Relaxed structures: Mg3SSe2

The amount of Al in Mg3SSe2 was varied, by putting it in place of one Mg atom (next to 6 Se) in cells of 24 and 12 atoms. In each cell the atoms and the lattice relaxed.

Mg3SSe2 (P-3m1), relaxed in r2SCAN+D4 (VASP):
{"group": "P-3m1", "cell": {"a": 3.785, "c": 9.275}, "sites": [["Mg", "1b", 0, 0, 0.5], ["Mg", "2d", "1/3", "2/3", 0.1582], ["S", "1a", 0, 0, 0], ["Se", "2d", "1/3", "2/3", 0.6708]]}

Mg3SSe2 (P-3m1), relaxed in PBEsol+D3 (SIESTA):
{"group": "P-3m1", "cell": {"a": 3.799, "c": 9.296}, "sites": [["Mg", "1b", 0, 0, 0.5], ["Mg", "2d", "1/3", "2/3", 0.1575], ["S", "1a", 0, 0, 0], ["Se", "2d", "1/3", "2/3", 0.6714]]}

Al substituting for Mg (next to 6 Se) in Mg3SSe2 (P-3m1), 8.33% Al, relaxed in r2SCAN (VASP):
{"group": "P-3m1", "cell": {"a": 7.6, "c": 9.308}, "sites": [["Al", "1b", 0, 0, 0.5], ["Mg", "2d", "1/3", "2/3", 0.8436], ["Mg", "3f", 0, 0.5, 0.5], ["Mg", "6i", 0.167, 0.334, 0.158], ["S", "1a", 0, 0, 0], ["S", "3e", 0, 0.5, 0], ["Se", "2d", "1/3", "2/3", 0.3286], ["Se", "6i", 0.1645, 0.3289, 0.6673]]}

Al substituting for Mg (next to 6 Se) in Mg3SSe2 (P-3m1), 8.33% Al, relaxed in PBEsol (VASP):
{"group": "P-3m1", "cell": {"a": 7.578, "c": 9.275}, "sites": [["Al", "1b", 0, 0, 0.5], ["Mg", "2d", "1/3", "2/3", 0.8432], ["Mg", "3f", 0, 0.5, 0.5], ["Mg", "6i", 0.1671, 0.3341, 0.1575], ["S", "1a", 0, 0, 0], ["S", "3e", 0, 0.5, 0], ["Se", "2d", "1/3", "2/3", 0.3286], ["Se", "6i", 0.1641, 0.3281, 0.6671]]}

Al substituting for Mg (next to 6 Se) in Mg3SSe2 (P-3m1), 8.33% Al, relaxed in r2SCAN+D4 (VASP):
{"group": "P-3m1", "cell": {"a": 7.57, "c": 9.27}, "sites": [["Al", "1b", 0, 0, 0.5], ["Mg", "2d", "1/3", "2/3", 0.8436], ["Mg", "3f", 0, 0.5, 0.5], ["Mg", "6i", 0.167, 0.334, 0.1579], ["S", "1a", 0, 0, 0], ["S", "3e", 0, 0.5, 0], ["Se", "2d", "1/3", "2/3", 0.3286], ["Se", "6i", 0.1645, 0.3289, 0.6673]]}

Al substituting for Mg (next to 6 Se) in Mg3SSe2 (P-3m1), 8.33% Al, relaxed in PBEsol+D3 (SIESTA):
{"group": "P-3m1", "cell": {"a": 7.598, "c": 9.283}, "sites": [["Al", "1b", 0, 0, 0.5], ["Mg", "2d", "1/3", "2/3", 0.8432], ["Mg", "3f", 0, 0.5, 0.5], ["Mg", "6i", 0.167, 0.334, 0.157], ["S", "1a", 0, 0, 0], ["S", "3e", 0, 0.5, 0], ["Se", "2d", "1/3", "2/3", 0.3283], ["Se", "6i", 0.1643, 0.3285, 0.6678]]}

Al substituting for Mg (next to 6 Se) in Mg3SSe2 (P-3m1), 16.7% Al, spin-polarized, relaxed in r2SCAN (VASP):
12
Lattice="1.8949 -3.2821 0 1.8949 3.2821 0 0 0 18.6998" pbc="T T T"
Mg 1.895 1.094 1.451
Se 1.895 -1.094 3.121
Al 0 0 4.675
Se 1.895 1.094 6.228
Mg 1.895 -1.094 7.899
S 0 0 9.353
Mg 1.895 1.094 10.841
Se 1.895 -1.094 12.432
Mg 0 0 14.025
Se 1.895 1.094 15.618
Mg 1.895 -1.094 17.208
S 0 0 18.697

Al substituting for Mg (next to 6 Se) in Mg3SSe2 (P-3m1), 16.7% Al, spin-polarized, relaxed in PBEsol (VASP):
12
Lattice="1.8861 -3.2668 0 1.8861 3.2668 0 0 0 18.6809" pbc="T T T"
S 0 0 0.004
Mg 1.886 1.089 1.435
Se 1.886 -1.089 3.141
Al 0 0 4.67
Se 1.886 1.089 6.199
Mg 1.886 -1.089 7.905
S 0 0 9.336
Mg 1.886 1.089 10.834
Se 1.886 -1.089 12.415
Mg 0 0 14.011
Se 1.886 1.089 15.606
Mg 1.886 -1.089 17.187

Al substituting for Mg (next to 6 Se) in Mg3SSe2 (P-3m1), 16.7% Al, spin-polarized, relaxed in r2SCAN+D4 (VASP):
12
Lattice="1.8872 -3.2687 0 1.8872 3.2687 0 0 0 18.624" pbc="T T T"
Mg 1.887 1.09 1.445
Se 1.887 -1.09 3.109
Al 0 0 4.656
Se 1.887 1.09 6.203
Mg 1.887 -1.09 7.867
S 0 0 9.315
Mg 1.887 1.09 10.797
Se 1.887 -1.09 12.381
Mg 0 0 13.968
Se 1.887 1.09 15.555
Mg 1.887 -1.09 17.139
S 0 0 18.621

Al substituting for Mg (next to 6 Se) in Mg3SSe2 (P-3m1), 16.7% Al, spin-polarized, relaxed in PBEsol+D3 (SIESTA):
12
Lattice="1.8928 -3.2784 0 1.8928 3.2784 0 0 0 18.6773" pbc="T T T"
S 0 0 0.008
Mg 1.893 1.093 1.442
Se 1.893 -1.093 3.125
Al 0 0 4.669
Se 1.893 1.093 6.213
Mg 1.893 -1.093 7.897
S 0 0 9.331
Mg 1.893 1.093 10.822
Se 1.893 -1.093 12.407
Mg 0 0 14.008
Se 1.893 1.093 15.608
Mg 1.893 -1.093 17.194
